Relaxed structures from a DFT study of C on Ce's site in CeO2 (Fm-3m)

They can include metastable forms and reference structures, such as a clean host or a free molecule. Learned potentials proposed many of the starting structures, and made any amorphous part.

A periodic cell (CCe19O40), relaxed in r2SCAN:
60
Lattice="-2.7188 5.4377 8.1565 8.1565 5.4377 2.7188 -8.1565 5.4377 -2.7188" pbc="T T T"
O -4.078 4.115 -1.349
O -4.05 6.775 -1.331
O -6.712 6.932 -1.245
Ce -2.832 2.846 -0.01
Ce -5.517 5.448 -0.029
Ce -2.758 8.1 0.097
O -1.369 3.84 1.328
O -1.374 6.576 1.312
O 1.363 6.784 1.311
O -4.161 9.556 1.342
O -4.094 4.109 1.406
O 1.379 4.139 1.377
O -6.796 6.799 1.414
O -4.087 6.821 1.417
O 1.422 9.425 1.456
O -1.616 9.148 1.668
C 6.91 5.823 2.352
Ce 0.111 2.745 2.721
Ce 2.734 5.46 2.708
Ce 0.042 8.148 2.698
Ce -2.742 10.761 2.737
Ce -2.724 5.428 2.751
Ce -5.456 8.167 2.752
O 6.829 6.229 3.561
O -9.429 9.387 3.919
O -1.34 12.239 3.882
O -1.357 4.102 4.004
O -1.379 6.805 4.022
O 1.349 4.072 4.087
O -4.115 6.771 4.141
O 1.406 6.794 4.079
O 4.154 6.845 4.09
O -4.039 9.479 4.07
O 1.358 9.511 4.113
O -6.758 9.553 4.108
O -4.033 12.188 4.072
O -1.329 9.541 4.182
Ce -2.61 8.166 5.43
Ce -5.419 10.917 5.44
Ce 0.011 10.87 5.422
Ce -2.6 13.56 5.368
Ce -0.023 5.439 5.463
Ce 2.729 8.136 5.454
O -1.216 6.912 6.658
O -1.378 12.181 6.714
O 1.43 6.81 6.82
O -1.369 9.525 6.842
O 1.354 9.529 6.778
O -4.097 9.565 6.782
O 1.328 12.249 6.811
O -4.062 12.457 6.787
O -3.975 6.77 6.874
O 4.06 9.491 6.958
Ce -2.704 10.862 8.137
Ce 2.6 10.891 8.064
Ce -0.077 13.671 8.146
Ce -0.019 8.118 8.169
O 1.424 9.511 9.488
O 1.405 12.261 9.521
O 4.097 10.064 10.066

A periodic cell (CCe19O40, charge +2), relaxed in r2SCAN:
60
Lattice="-2.7188 5.4377 8.1565 8.1565 5.4377 2.7188 -8.1565 5.4377 -2.7188" pbc="T T T"
O -4.31 6.806 -1.336
C -0.516 10.384 -0.074
Ce -2.682 2.756 0.031
Ce 0.013 5.459 0.019
Ce -2.817 8.086 0.03
Ce -5.377 5.29 0.078
O -0.994 9.918 1.011
O -6.811 6.765 1.099
O 1.425 3.84 1.352
O -1.319 4.26 1.376
O 1.323 6.644 1.414
O -4.075 6.762 1.361
O 4.001 6.778 1.368
O -3.955 9.492 1.375
O -4.049 4.059 1.452
O -1.39 7.011 1.454
O 1.58 9.305 1.587
Ce 2.755 5.435 2.747
Ce -5.419 8.19 2.703
Ce -2.705 10.994 2.747
Ce -0.083 2.793 2.773
Ce -2.693 5.495 2.779
Ce 0.113 8.115 2.808
O -1.341 9.567 3.905
O -4.056 6.848 4.018
O -9.287 9.28 3.961
O -1.361 4.116 4.062
O 1.381 4.074 4.113
O 1.409 6.775 4.111
O 4.062 6.769 4.091
O -6.706 9.572 4.114
O -4.065 9.564 4.085
O -4.057 12.265 4.105
O 1.383 9.49 4.213
O -1.345 12.277 4.19
O -1.31 6.829 4.276
O 6.677 7.054 4.283
Ce -2.784 8.218 5.426
Ce 0.004 10.873 5.413
Ce 0.025 5.368 5.491
Ce 2.757 8.164 5.502
Ce -5.436 10.899 5.452
Ce -2.64 13.613 5.474
O -4.287 7.085 6.637
O -1.292 9.385 6.72
O 1.376 12.288 6.704
O 1.298 6.854 6.813
O -6.677 9.536 6.826
O -3.999 9.691 6.802
O -1.385 12.114 6.848
O -4.161 12.432 6.834
O 1.384 9.594 6.85
O 4.091 9.556 6.95
O -1.649 6.494 7.067
Ce 0.118 8.269 8.114
Ce 2.724 11.016 8.139
O -2.269 5.876 8.232
Ce 0.017 13.587 8.188
O 1.525 9.514 9.518
O 4.48 9.962 9.683

A periodic cell (CCe19O40, charge +4), relaxed in r2SCAN:
60
Lattice="-2.7188 5.4377 8.1565 8.1565 5.4377 2.7188 -8.1565 5.4377 -2.7188" pbc="T T T"
O -7.205 6.439 -1.473
O -4.273 4.139 -1.377
O -4.189 6.88 -1.33
Ce -2.737 2.871 -0.147
Ce 0.022 5.443 0.026
Ce -2.622 8.239 0.062
Ce -5.303 5.518 0.153
O -6.749 6.845 1.304
O 1.379 6.947 1.339
O -1.325 3.862 1.416
O -4.061 4.11 1.367
O 1.412 4.058 1.417
O 4.109 4.161 1.386
O -4.008 6.789 1.402
O -4.113 9.496 1.416
O -1.296 6.64 1.456
O -1.376 9.317 1.609
Ce 2.768 5.429 2.706
Ce -5.383 8.147 2.74
Ce -2.679 5.406 2.786
Ce -0.062 8.07 2.814
Ce 0.01 2.811 2.856
Ce -2.718 10.675 2.892
O 5.575 6.28 3.584
O 1.38 9.54 3.923
O -1.344 12.195 3.918
O 1.367 4.107 4.083
O -3.991 6.764 4.086
O 1.518 6.795 4.106
O 4.29 6.768 4.074
O -6.808 9.536 4.07
O -4.151 12.207 4.115
O -1.298 4.044 4.225
O -9.571 9.543 4.187
O -4.106 9.462 4.174
O -1.349 9.468 4.241
O -1.263 6.774 4.254
Ce 0.135 5.439 5.411
Ce 0.024 10.874 5.408
Ce -2.773 8.15 5.515
Ce 2.731 8.22 5.472
Ce -5.496 10.945 5.457
Ce -2.828 13.545 5.456
O -4.113 6.992 6.736
O -1.326 12.206 6.727
O 1.292 6.875 6.802
O 4.126 9.484 6.763
O -4.112 9.64 6.825
O 1.418 9.556 6.762
O 1.411 12.233 6.766
O -1.321 9.457 6.879
O -4.092 12.23 6.867
O -1.43 6.579 7.184
Ce 0.107 13.453 8.08
C -1.693 5.943 8.241
Ce 0.149 8.355 8.18
Ce 2.856 10.907 8.243
O -1.777 15.469 8.212
O 4.013 9.398 9.412
O 1.346 12.277 9.479

A periodic cell (CCe19O40, charge -2), relaxed in r2SCAN:
60
Lattice="-2.7188 5.4377 8.1565 8.1565 5.4377 2.7188 -8.1565 5.4377 -2.7188" pbc="T T T"
O -6.677 6.942 -1.226
Ce -2.882 2.909 -0.021
Ce -5.505 5.493 -0.033
Ce -2.68 8.207 -0.001
O -1.423 3.967 1.349
O -4.13 4.155 1.309
O -1.338 6.681 1.32
O 1.377 6.774 1.325
O 1.317 4.128 1.388
O 4.004 4.123 1.378
O -6.8 6.816 1.421
O -4.069 6.855 1.428
O -4.142 9.566 1.367
O 1.467 9.413 1.488
O -1.502 9.264 1.589
Ce 0.071 2.749 2.728
Ce -2.712 5.463 2.724
Ce 2.733 5.471 2.72
C 6.634 5.976 2.715
Ce 0.038 8.171 2.698
Ce -2.722 10.789 2.706
Ce -5.43 8.154 2.761
O 6.932 6.593 3.809
O -9.398 9.405 3.945
O -1.339 12.241 3.932
O -1.358 4.115 4.026
O -1.359 6.81 4.022
O 1.354 4.077 4.087
O 1.398 6.805 4.076
O 4.132 6.881 4.093
O -6.733 9.516 4.087
O -4.022 9.496 4.064
O 1.348 9.544 4.141
O -4.055 12.218 4.066
O -4.074 6.785 4.234
O -1.335 9.536 4.178
Ce 2.717 8.159 5.446
Ce -5.401 10.899 5.422
Ce -2.687 13.595 5.411
Ce -0.02 5.428 5.466
Ce -2.614 8.143 5.454
Ce 0.012 10.885 5.453
O -1.205 6.918 6.664
O 4.085 9.529 6.692
O 1.42 6.779 6.809
O -4.102 9.397 6.777
O -1.361 9.538 6.847
O 1.369 9.489 6.829
O -6.795 9.614 6.766
O -4.031 12.12 6.793
O -1.36 12.206 6.752
O 1.364 12.21 6.815
O -6.734 12.275 6.804
O -3.934 6.59 7.057
Ce -2.718 10.854 8.15
Ce -0.055 13.646 8.134
Ce -0.015 8.12 8.175
Ce 2.698 10.79 8.179
O 3.931 9.254 9.264
O 1.398 12.324 9.515

A periodic cell (CCe19O40, charge -1, atomic moments summing to 0.7 μB), relaxed in r2SCAN:
60
Lattice="-2.7188 5.4377 8.1565 8.1565 5.4377 2.7188 -8.1565 5.4377 -2.7188" pbc="T T T"
O -6.694 6.957 -1.216
C -0.791 0.729 0.013
Ce -2.871 2.859 -0.021
Ce -0.018 5.405 -0.007
Ce -5.524 5.477 -0.034
Ce -2.708 8.153 0
O -4.139 4.114 1.312
O -1.354 6.705 1.324
O 1.369 6.777 1.313
O -1.427 3.961 1.355
O 1.305 4.131 1.389
O 3.993 4.11 1.376
O -6.816 6.829 1.426
O -4.086 6.825 1.428
O -4.158 9.553 1.365
O -1.536 9.356 1.492
O 1.45 9.418 1.476
Ce -2.715 5.445 2.721
Ce 2.711 5.464 2.713
Ce 0.018 8.191 2.654
Ce -2.752 10.783 2.741
Ce 0.064 2.772 2.765
Ce -5.441 8.146 2.767
O 6.962 6.607 3.834
O -9.409 9.404 3.947
O -1.366 12.252 3.948
O -1.371 4.125 4.04
O -1.363 6.824 4.012
O 1.339 4.084 4.099
O 1.391 6.814 4.063
O 4.161 6.835 4.085
O -6.741 9.506 4.094
O -4.027 9.487 4.068
O -1.351 9.539 4.134
O 1.325 9.549 4.128
O -4.074 12.206 4.075
O -4.08 6.773 4.232
Ce 2.699 8.137 5.433
Ce -2.607 8.157 5.422
Ce -5.42 10.881 5.432
Ce -0.01 10.896 5.444
Ce -2.716 13.616 5.446
Ce -0.033 5.438 5.481
O -1.233 6.928 6.668
O 4.063 9.51 6.711
O 1.402 6.771 6.809
O -4.098 9.378 6.779
O -1.367 9.546 6.827
O 1.355 9.482 6.817
O -6.8 9.579 6.783
O -4.056 12.137 6.796
O -6.756 12.247 6.802
O -1.385 12.208 6.758
O 1.347 12.196 6.815
O -3.912 6.575 7.054
Ce 2.672 10.765 8.132
Ce -0.064 13.644 8.132
Ce -0.034 8.113 8.177
O 3.896 9.334 9.345
O 1.428 12.278 9.518

A periodic cell (CCe19O40, charge +1, atomic moments summing to 0.8 μB), relaxed in r2SCAN:
60
Lattice="-2.7188 5.4377 8.1565 8.1565 5.4377 2.7188 -8.1565 5.4377 -2.7188" pbc="T T T"
O -4.159 4.097 -1.322
O -4.032 6.782 -1.327
O -6.693 6.938 -1.237
Ce -2.843 2.852 -0.004
Ce -5.471 5.532 0.007
Ce -2.749 8.116 0.084
O -1.374 3.846 1.343
O -1.364 6.581 1.331
O 1.377 6.858 1.331
O -4.15 9.564 1.335
O -4.093 4.129 1.42
O 1.371 4.167 1.374
O -6.792 6.802 1.415
O -4.079 6.838 1.415
O 1.331 9.524 1.364
O -1.601 9.156 1.662
C 6.886 5.838 2.35
Ce 0.105 2.756 2.721
Ce 2.731 5.466 2.705
Ce -0.042 8.093 2.742
Ce -5.444 8.177 2.75
Ce -2.746 10.769 2.733
Ce -2.729 5.415 2.76
O 6.81 6.239 3.562
O -1.34 12.228 3.883
O -1.353 4.087 4.035
O -1.399 6.785 4.04
O -9.42 9.382 3.956
O 1.371 9.492 4.014
O 1.353 4.073 4.086
O -4.119 6.772 4.139
O 1.379 6.782 4.093
O 4.13 6.856 4.079
O -6.749 9.54 4.109
O -4.036 9.487 4.076
O -4.035 12.189 4.072
O -1.333 9.521 4.184
Ce 2.723 8.132 5.441
Ce -2.628 8.165 5.447
Ce -5.423 10.919 5.44
Ce 0.001 10.859 5.403
Ce -2.606 13.552 5.374
Ce -0.02 5.445 5.481
O -1.213 6.926 6.663
O 1.347 9.523 6.73
O -1.366 12.173 6.71
O 1.43 6.804 6.831
O -1.389 9.531 6.845
O -4.133 9.575 6.79
O 1.331 12.232 6.79
O -4.049 12.451 6.792
O -4.009 6.786 6.874
O 4.063 9.481 6.956
Ce -2.711 10.868 8.141
Ce 2.61 10.882 8.06
Ce -0.029 13.622 8.073
Ce -0.022 8.127 8.156
O 1.418 9.511 9.468
O 1.403 12.257 9.495
O 4.083 10.078 10.065

A periodic cell (CCe19O40, charge +3, atomic moments summing to 0.9 μB), relaxed in r2SCAN:
60
Lattice="-2.7188 5.4377 8.1565 8.1565 5.4377 2.7188 -8.1565 5.4377 -2.7188" pbc="T T T"
O -7.748 5.809 -2.448
O -4.299 6.82 -1.336
Ce -2.663 2.762 0.006
Ce 0.015 5.464 0.011
Ce -2.83 8.061 0.037
C -0.594 10.288 0.038
Ce -5.378 5.29 0.071
O -6.813 6.762 1.096
O -1.076 9.81 1.103
O 1.442 3.867 1.346
O -4.045 4.06 1.448
O -1.315 4.235 1.359
O -4.077 6.749 1.355
O 1.346 6.656 1.4
O -3.97 9.489 1.362
O -1.382 6.972 1.469
O 1.554 9.318 1.544
Ce -0.075 2.785 2.747
Ce 2.777 5.444 2.731
Ce -5.427 8.187 2.68
Ce -2.73 11.002 2.742
Ce -2.688 5.49 2.78
Ce 0.109 8.103 2.81
O -9.293 9.332 3.946
O -1.355 9.567 3.92
O -1.341 4.105 4.037
O -4.058 6.876 3.996
O 1.383 4.074 4.087
O 1.417 6.767 4.099
O 4.068 6.782 4.084
O -6.703 9.575 4.094
O -4.076 9.596 4.062
O -4.071 12.289 4.103
O 6.696 7.02 4.221
O 1.383 9.48 4.187
O -1.358 12.281 4.156
O -1.314 6.816 4.318
Ce 0.072 5.355 5.437
Ce -2.791 8.285 5.359
Ce -5.451 10.921 5.444
Ce 0.008 10.883 5.394
Ce 2.759 8.17 5.491
Ce -2.631 13.613 5.46
O -4.199 7.088 6.628
O -1.287 9.362 6.72
O 1.375 12.295 6.697
O 1.258 6.866 6.803
O -6.686 9.547 6.821
O 1.41 9.621 6.824
O -4.009 9.715 6.775
O -1.381 12.129 6.823
O -4.154 12.446 6.833
O 4.116 9.58 6.968
O -1.755 6.378 7.322
Ce 0.166 8.325 8.127
Ce 2.748 11.046 8.117
Ce 0.024 13.602 8.169
O 1.556 9.538 9.504
O 1.326 12.235 9.503
O 4.476 9.956 9.765

A periodic cell (CCe19O40, charge +4), relaxed in r2SCAN:
60
Lattice="-2.7188 5.4377 8.1565 8.1565 5.4377 2.7188 -8.1565 5.4377 -2.7188" pbc="T T T"
O -4.241 4.021 -1.329
O -6.474 7.136 -1.138
Ce -2.783 2.777 -0.015
Ce -5.45 5.51 0.014
Ce -2.796 8 0.018
O -1.268 9.477 1.21
O 0.868 10.015 1.246
C -0.348 10.436 1.216
O -1.341 3.88 1.344
O 1.42 4.275 1.316
O -4.055 4.067 1.369
O -1.361 6.695 1.353
O -6.818 6.764 1.426
O -4.085 6.775 1.355
O 1.4 6.961 1.364
O -4.019 9.468 1.365
O -0.782 11.622 1.391
Ce 0.146 2.76 2.722
Ce -2.703 5.361 2.732
Ce 2.797 5.41 2.71
Ce -5.452 8.141 2.717
Ce 0.016 8.019 2.788
Ce -2.81 10.793 2.772
O -1.356 6.733 4.026
O -1.379 9.439 3.999
O 1.363 9.457 3.964
O -4.086 12.157 4.029
O -1.396 12.171 3.967
O -1.26 4.008 4.088
O 1.456 4.081 4.06
O -4.08 6.768 4.06
O 1.395 6.752 4.083
O 4.232 6.778 4.05
O -7.013 9.499 4.082
O -4.146 9.487 4.081
Ce -2.688 13.464 5.257
Ce -0.014 5.516 5.441
Ce -2.65 8.135 5.424
Ce 2.715 8.139 5.41
Ce -5.48 10.852 5.423
Ce -0.015 10.861 5.381
O -2.346 4.664 6.367
O -1.151 7.05 6.631
O 1.339 9.52 6.708
O -1.429 9.661 6.745
O -1.322 12.406 6.746
O -3.884 6.475 6.769
O 1.434 6.774 6.798
O -4.165 9.423 6.79
O 4.058 9.448 6.838
O -6.698 12.143 6.796
O 1.357 12.218 6.807
O -4.052 12.349 6.768
Ce 2.677 10.879 8.023
Ce 0.029 8.178 8.123
Ce -2.708 10.893 8.125
Ce 0.067 13.505 8.158
O 1.579 9.467 9.493
O 1.435 12.224 9.472
O 4.659 10.53 9.778

A periodic cell (CCe19O40, charge +2), relaxed in r2SCAN:
60
Lattice="-2.7188 5.4377 8.1565 8.1565 5.4377 2.7188 -8.1565 5.4377 -2.7188" pbc="T T T"
O -3.971 4.126 -1.315
O -6.701 6.862 -1.235
Ce -5.454 5.441 0.013
Ce -2.816 8.055 -0.025
Ce -2.69 2.882 0.208
O -0.803 9.591 0.824
O 1.349 4.063 1.329
O 1.506 6.695 1.345
O -1.342 6.911 1.33
O -4.074 4.113 1.444
O -6.8 6.799 1.421
O -4.077 6.82 1.392
O -3.918 9.5 1.351
O -1.322 4.209 1.468
O 1.67 9.269 1.63
Ce 0.057 2.675 2.695
Ce 0.133 8.134 2.71
Ce -2.721 10.964 2.669
Ce 2.729 5.324 2.761
Ce -2.685 5.489 2.772
Ce -5.449 8.128 2.759
O -1.39 9.511 3.869
O -1.309 6.819 4.017
O -4.05 12.188 4.048
O 1.455 4.07 4.086
O -4.014 6.741 4.127
O 1.354 6.753 4.079
O 4.015 6.787 4.07
O 6.683 6.951 4.139
O -6.987 9.48 4.093
O -4.141 9.501 4.08
O -1.361 12.217 4.071
O 1.328 9.5 4.16
O -1.341 4.082 4.272
Ce -2.708 13.505 5.339
Ce -0.014 5.527 5.438
Ce 2.692 8.111 5.432
Ce -2.635 8.233 5.356
Ce 0.003 10.889 5.41
Ce -5.441 10.834 5.465
O -5.315 7.281 6.309
O -1.374 6.918 6.64
O -1.349 9.604 6.714
O 1.362 6.735 6.803
O 1.328 9.435 6.78
O 4.064 9.434 6.817
O -6.764 12.204 6.799
O 1.359 12.163 6.796
O -4.072 12.311 6.766
O -1.334 12.363 6.775
O -3.968 9.511 6.865
O -1.888 15.008 7.349
C -3.089 15.14 7.781
Ce 2.633 10.717 7.964
Ce -2.672 10.907 8.147
Ce -0.091 8.068 8.16
Ce 0.038 13.612 8.238
O 1.351 9.463 9.501
O 1.564 12.241 9.534
O 4.141 9.779 9.569

A periodic cell (CCe19O40, charge +1, atomic moments summing to 0.9 μB), relaxed in r2SCAN:
60
Lattice="-2.7188 5.4377 8.1565 8.1565 5.4377 2.7188 -8.1565 5.4377 -2.7188" pbc="T T T"
O -4.248 4.06 -1.371
O -6.62 6.992 -1.262
Ce -2.77 2.728 -0.141
Ce -2.741 8.135 -0.116
Ce -5.398 5.459 0.054
C -0.266 10.417 1.211
O -1.362 3.86 1.345
O -4.074 4.085 1.311
O 4.026 4.073 1.342
O -4.085 6.786 1.32
O -1.266 9.569 1.262
O 0.911 9.921 1.289
O 1.334 4.193 1.371
O -1.37 6.747 1.374
O -6.796 6.763 1.374
O 1.332 6.944 1.36
O -4.013 9.503 1.376
Ce -2.719 5.395 2.703
Ce 2.754 5.428 2.7
Ce -5.411 8.129 2.726
Ce 0.056 2.806 2.788
Ce -0.006 7.993 2.823
Ce -2.808 10.835 2.829
O -1.337 4.09 4.047
O 7.579 6.222 3.974
O -4.054 6.761 4.027
O -9.4 9.364 3.973
O -1.355 9.475 4.025
O 1.381 9.456 3.99
O -1.383 12.237 3.972
O 1.401 4.048 4.085
O -1.343 6.744 4.072
O 1.42 6.753 4.087
O 4.272 6.788 4.079
O -6.746 9.506 4.084
O -4.072 9.501 4.094
O -4.092 12.203 4.081
Ce 2.757 8.15 5.419
Ce -5.466 10.874 5.432
Ce -0.009 10.861 5.386
Ce -0.027 5.416 5.519
Ce -2.732 8.078 5.491
Ce -2.729 13.624 5.456
O -4.231 6.913 6.692
O -1.242 6.908 6.713
O 1.361 9.513 6.716
O 4.099 9.492 6.72
O 1.408 6.801 6.796
O -1.391 9.54 6.774
O -4.147 9.555 6.803
O -6.811 12.231 6.783
O -4.084 12.202 6.809
O -1.37 12.168 6.756
O 1.346 12.23 6.774
Ce 0.002 8.193 8.029
Ce -0.015 13.556 8.036
Ce -2.739 10.867 8.14
Ce 2.752 10.866 8.162
O 3.933 9.38 9.368
O 1.289 12.208 9.491

A periodic cell (CCe38O78), relaxed in r2SCAN:
117
Lattice="-8.1565 5.4377 8.1565 -8.1565 -8.1565 5.4377 8.1565 5.4377 8.1565" pbc="T T T"
O -1.621 -1.689 1.677
Ce -2.743 -0.111 2.755
O -1.352 1.342 3.859
O -4.098 -4.101 4.079
O -4.088 -1.399 4.072
O -4.074 1.322 4.076
O 1.365 1.358 4.139
O -1.373 -1.344 4.213
Ce -5.458 -5.483 5.428
Ce -5.432 -0.005 5.444
Ce 0.002 -0.005 5.435
Ce -2.721 2.715 5.405
Ce 2.737 2.698 5.447
Ce -2.721 -2.75 5.46
O -6.696 3.944 6.643
O -1.365 1.361 6.712
O -4.084 -4.096 6.799
O -6.823 -4.026 6.773
O -6.806 -1.37 6.777
O -4.079 -1.364 6.781
O -6.805 1.297 6.781
O -4.076 1.359 6.785
O 1.367 1.359 6.823
O -4.029 4.078 6.779
O -1.322 4.066 6.78
O 1.41 4.08 6.786
O 4.159 4.063 6.756
O -6.692 -6.663 6.927
O -1.361 -1.365 6.868
O 6.823 4.622 7.345
Ce -5.457 -2.722 8.111
Ce -2.721 0.023 8.137
Ce 0.011 2.727 8.137
Ce -2.703 5.426 8.145
Ce -8.053 -5.44 8.161
Ce -8.159 -0.013 8.152
Ce -5.475 2.758 8.151
O -9.492 -4.098 9.509
O -6.779 -4.1 9.496
O -4.086 -4.068 9.483
O -9.526 -1.427 9.511
O -6.811 -1.385 9.498
O -4.11 -1.361 9.479
O -9.519 1.218 9.493
O -6.812 1.295 9.491
O -4.073 1.354 9.519
O -1.336 1.37 9.46
O 1.381 1.357 9.519
O -4.042 4.08 9.488
O -1.346 4.074 9.507
O 1.338 4.08 9.498
O 3.989 4.102 9.49
O -1.402 -1.347 9.568
O -6.694 3.938 9.634
Ce -2.817 -2.706 10.757
Ce -5.463 0.013 10.842
Ce 0.083 0.023 10.839
Ce -2.728 2.738 10.841
Ce -5.478 5.42 10.821
Ce -8.15 -2.732 10.863
Ce -10.877 -0.033 10.892
Ce -8.142 2.709 10.868
Ce 2.697 2.715 10.887
Ce 0.008 5.428 10.859
O -12.18 -1.388 12.247
O -9.473 -1.365 12.226
O -6.762 -1.362 12.224
O -4.026 -1.338 12.199
O -1.405 1.334 12.199
O -6.798 1.352 12.215
O -4.109 1.384 12.23
O 1.317 1.42 12.226
O -4.08 4.092 12.223
O -1.366 4.067 12.224
O 1.349 4.096 12.228
O -4.058 6.811 12.249
O -1.334 6.773 12.22
O 1.38 6.812 12.226
O -1.272 -1.395 12.292
O -9.528 1.345 12.266
O -6.823 4.088 12.27
C -1.25 -2.333 13.215
Ce -5.422 -2.713 13.577
Ce -8.143 0 13.591
Ce -2.82 0.122 13.567
Ce -0.013 2.718 13.571
Ce -5.468 2.76 13.581
Ce -2.724 5.452 13.577
Ce 0.107 8.136 13.573
O -1.325 -1.917 14.422
O -9.476 -1.36 14.949
O -6.747 -1.365 14.939
O -3.997 -1.31 14.945
O -1.39 1.221 14.936
O -6.806 1.36 14.922
O -4.098 1.398 14.933
O -6.802 4.076 14.949
O -4.077 4.087 14.944
O -1.371 4.081 14.941
O -1.361 6.978 14.949
O -12.182 -1.378 14.95
O -9.52 1.346 15.017
O -4.076 6.777 14.974
Ce -10.875 -0.035 16.31
Ce -5.424 -0.001 16.297
Ce -8.161 2.721 16.323
Ce -2.72 2.712 16.33
Ce -5.429 5.417 16.304
Ce -2.74 8.109 16.416
O -4.064 1.333 17.648
O -6.8 1.361 17.597
O -6.83 4.078 17.613
O -4.082 4.065 17.664
O -4.079 6.799 17.693
O -9.534 1.354 17.838
Ce -5.46 2.715 19.064
O -6.661 4.228 20.23

A periodic cell (CCe38O78, charge +2), relaxed in r2SCAN:
117
Lattice="-8.1565 5.4377 8.1565 -8.1565 -8.1565 5.4377 8.1565 5.4377 8.1565" pbc="T T T"
O -1.015 -1.007 0.953
Ce -2.736 0.112 2.728
O 1.351 1.341 3.807
O -1.341 -1.334 3.882
O -4.043 -4.046 4.056
O -4.075 -1.335 4.066
O -4.063 1.37 4.06
O -1.365 1.387 4.174
Ce -5.349 -5.356 5.385
Ce -2.692 -2.689 5.401
Ce -5.426 -0.041 5.429
Ce 0.001 0.007 5.411
Ce 2.718 2.713 5.392
O -7.746 -7.756 5.478
Ce -2.725 2.733 5.472
O -6.562 3.802 6.624
O -4.064 -4.066 6.75
O -1.356 -1.35 6.679
O 1.359 1.354 6.672
O -6.802 -4.33 6.775
O -6.797 -1.495 6.793
O -4.077 -1.366 6.783
O -6.816 1.208 6.787
O -4.08 1.358 6.779
O -1.355 1.364 6.833
O 4.217 4.05 6.754
O -3.987 4.106 6.829
O -1.306 4.089 6.805
O 1.434 4.072 6.781
Ce -5.453 -2.747 8.145
Ce -2.73 0.012 8.119
Ce 0.02 2.72 8.136
Ce -8.294 -5.355 8.216
Ce -8.15 0.002 8.157
Ce -5.419 2.696 8.173
Ce -2.721 5.437 8.161
O -1.366 -1.365 9.402
O -6.846 -4.08 9.523
O -4.123 -4.078 9.474
O -9.562 -4.031 9.531
O -6.793 -1.385 9.507
O -4.086 -1.36 9.492
O -9.514 -1.29 9.522
O -6.825 1.296 9.507
O -4.084 1.354 9.512
O -1.375 1.35 9.527
O 1.338 1.364 9.453
O -9.547 1.502 9.527
O -3.962 4.086 9.534
O -1.291 4.074 9.507
O 1.433 4.075 9.507
O 4.217 4.055 9.505
O -6.574 3.906 9.724
Ce -2.754 -2.622 10.823
Ce -8.153 -2.695 10.89
Ce -10.871 0.012 10.865
Ce -5.447 -0.009 10.872
Ce -0.095 0.003 10.859
Ce -8.051 2.701 10.897
Ce -2.691 2.712 10.876
Ce 2.724 2.722 10.851
Ce -5.364 5.307 10.941
Ce -0.004 5.422 10.863
O -1.613 -1.123 12.036
O -6.856 -1.358 12.237
O -4.185 -1.394 12.217
O -12.339 -1.32 12.21
O -9.576 -1.35 12.232
O -4.063 1.346 12.242
O 1.407 1.252 12.182
O -6.776 1.358 12.223
O -1.317 1.44 12.249
O 1.364 4.025 12.219
O -1.352 4.105 12.236
O -1.322 6.799 12.218
O 1.39 6.768 12.226
O -9.484 1.367 12.256
O -4.056 4.055 12.257
O -4.049 6.782 12.256
O -6.781 4.063 12.363
Ce 0.097 8.111 13.549
Ce -5.436 -2.72 13.575
Ce -8.181 -0.001 13.6
Ce -2.73 0.025 13.591
Ce -5.427 2.695 13.635
Ce -0.006 2.712 13.58
Ce -2.693 5.457 13.597
O -6.858 -1.367 14.943
O -4.156 -1.379 14.931
O -6.808 1.35 14.925
O -1.356 4.182 14.95
O -1.375 6.956 14.943
O -12.47 -1.356 14.952
O -9.619 -1.354 14.958
O -9.524 1.365 15.002
O -4.086 1.361 14.979
O -1.362 1.501 14.963
O -4.083 4.084 14.959
O -4.1 6.786 14.969
O -1.534 -1.123 15.14
O -6.809 4.07 15.06
O -0.962 9.916 15.054
C -0.54 10.336 16.177
Ce -10.883 0.011 16.333
Ce -5.447 -0.011 16.291
Ce -8.169 2.706 16.316
Ce -2.745 2.768 16.319
Ce -5.467 5.409 16.333
Ce -2.803 8.083 16.295
O -6.823 1.344 17.598
O -4.112 1.351 17.696
O -4.075 4.067 17.666
O -4.103 6.778 17.661
O -9.556 1.345 17.771
O -6.8 4.071 17.843
Ce -5.437 2.615 19.034
O -7.118 3.748 20.638
